Relaxed structures: MgAl2H8

In a sheet of MgAl2H8, one Al atom in 8 was replaced by B, Cd or Pb. All runs used one cell of 44 atoms, in which the atoms and the in-plane lattice relaxed.

Cd substituting for Al in a sheet of MgAl2H8, 1 in 8, spin-polarized, relaxed in PBEsol (GPAW):
44
Lattice="10.5247 0 0 -5.2623 9.1147 0 0 0 19.7007" pbc="T T F"
H 2.631 7.596 6.402
H -0.064 3.075 6.483
H 5.326 3.075 6.483
H -2.631 7.522 6.483
Al 2.631 7.596 7.992
Al -0.009 3.044 8.073
Al 5.272 3.044 8.073
Al -2.631 7.585 8.073
H 0.033 1.526 8.703
H 5.229 1.526 8.703
H 1.326 3.766 8.703
H 3.937 3.766 8.703
H 2.631 6.092 8.656
H 1.329 8.347 8.656
H 3.933 8.347 8.656
H -3.924 8.38 8.703
H -1.338 8.38 8.703
H -1.285 3.78 8.807
H 6.547 3.78 8.807
H -2.631 6.112 8.807
Mg 2.631 4.591 9.829
Mg 0.03 9.098 9.829
Mg 5.233 9.098 9.829
Mg -2.631 4.557 9.921
H 6.615 0.772 10.927
H 9.172 0.772 10.927
H 1.286 5.342 10.927
H 3.976 5.342 10.927
H 0.007 7.557 10.927
H 5.255 7.557 10.927
H 7.894 3.036 11.062
H -1.313 5.318 11.062
H 6.576 5.318 11.062
H 1.111 0.641 11.197
H 4.152 0.641 11.197
Cd 2.631 1.519 11.25
H 2.631 3.275 11.197
Al 7.894 1.498 11.641
Al 0.018 6.087 11.641
Al 5.244 6.087 11.641
H 2.631 1.519 13.127
H 7.894 1.424 13.232
H 0.083 6.124 13.232
H 5.18 6.124 13.232

Pb substituting for Al in a sheet of MgAl2H8, 1 in 8, spin-polarized, relaxed in PBEsol (GPAW):
44
Lattice="10.6156 0 0 -5.3078 9.1933 0 0 0 19.7007" pbc="T T F"
H 2.654 7.661 6.344
H 0.011 3.058 6.48
H 5.296 3.058 6.48
H -2.654 7.674 6.48
Al 2.654 7.661 7.934
Al 0.011 3.058 8.072
Al 5.297 3.058 8.072
Al -2.654 7.674 8.072
H 2.654 6.157 8.596
H 1.351 8.413 8.596
H 3.956 8.413 8.596
H -1.299 3.814 8.725
H 6.606 3.814 8.725
H -2.654 6.162 8.725
H 0.031 1.558 8.752
H 5.277 1.558 8.752
H 1.32 3.791 8.752
H 3.988 3.791 8.752
H -3.943 8.441 8.752
H -1.364 8.441 8.752
Mg -2.654 4.597 9.833
Mg 2.654 4.691 9.794
Mg 0.082 9.146 9.794
Mg 5.226 9.146 9.794
H 6.674 0.766 10.929
H 9.249 0.766 10.929
H 7.962 3.039 10.939
H -1.305 5.375 10.939
H 1.307 5.397 10.929
H 4 5.397 10.929
H 6.613 5.375 10.939
H 0.02 7.627 10.929
H 5.288 7.627 10.929
H 1.087 0.628 11.181
H 4.22 0.628 11.181
H 2.654 3.341 11.181
Al 7.962 1.529 11.597
Al 0.002 6.13 11.597
Al 5.305 6.13 11.597
Pb 2.654 1.532 11.824
H 7.962 1.538 13.19
H -0.005 6.126 13.19
H 5.313 6.126 13.19
H 2.654 1.532 13.665
